Relaxed structures: HfSiC2

In HfSiC2, every Hf atom was replaced by Ti, Zr or Ta. Each began in the structure of HfSiC2, and the atoms and the lattice relaxed within its symmetry.

TiSiC2 (P3m1), held on the lattice of HfSiC2, relaxed in PBEsol:
{"group": "P3m1", "cell": {"a": 3.304, "c": 10.951}, "sites": [["C", "1a", 0, 0, 0.2654], ["C", "1b", "1/3", "2/3", 0.7349], ["C", "1c", "2/3", "1/3", 0.0008], ["C", "1c", "2/3", "1/3", 0.4988], ["Si", "1a", 0, 0, 0.4418], ["Si", "1c", "2/3", "1/3", 0.681], ["Ti", "1b", "1/3", "2/3", 0.9332], ["Ti", "1c", "2/3", "1/3", 0.1961]]}
